In2BP2As (Cm)

This crystal was derived from In2GaP2As (Cm; itself made from InP by substitution) by replacing Ga by B.

How was it computed?
The geometry is from r2SCAN (our DFT code, 500 eV cutoff) under symmetry constraints. Values from the hybrid HSE06 (our DFT code) and PBEsol (our DFT code) follow a separate relaxation.

Computing times, on virtual CPUs of a shared Intel Xeon server
Method | k-points | One run
r2SCAN (our DFT code) | 9×7×9 | 1.9 min on 4 CPUs
PBEsol (our DFT code) | 9×7×9 | 7.7 min on 2 CPUs
TASK (VASP) | 9×7×9 | not given
N12-SX (VASP) | 5×4×5 | not given
HSE06 (our DFT code) | 4×3×4 | 2.4 min on 6 CPUs
One run is the wall time to compute the 6-atom cell from scratch, at fixed geometry with those k-points, plus any analysis of its bands, orbitals and charges, which differs between methods. Semilocal runs correct the energies, forces and stresses of HSE06 (our DFT code) for a coarse k-mesh, and a single run's time leaves them out.

The formation energy's elemental references include orthorhombic P. The HSE06 k-mesh is coarse, which can put its gap about 0.05 eV off.

Where are the atoms?
The crystal is monoclinic (Cm). Its primitive cell in JSON:
{"lattice_angstrom": [[0.0, -3.8148, 0.0], [-2.4324, 0.0, 5.1144], [-4.0755, 1.9074, -5.0289]], "species": ["P", "P", "B", "As", "In", "In"], "fractional": [[0.4981, 0.8147, 0.9962], [0.8576, 0.0654, 0.7153], [0.9949, 0.0011, 0.9897], [0.1437, 0.3513, 0.2873], [0.6613, 0.6753, 0.3225], [0.3445, 0.3422, 0.6889]]}

What does the calculation predict?
Property | r2SCAN | HSE06 | PBEsol
Band gap (eV) | 0.29 | 0.71 | 0.00
Formation energy (eV/atom) | −0.135 | −0.103 | −0.022
Volume per atom (Å³) | 21.03 | 20.88 | 20.64
Bulk modulus (GPa) | 80 | n/a | 80

What is known of its stability?
At 0 K, PBEsol finds no imaginary vibration at the zone centre.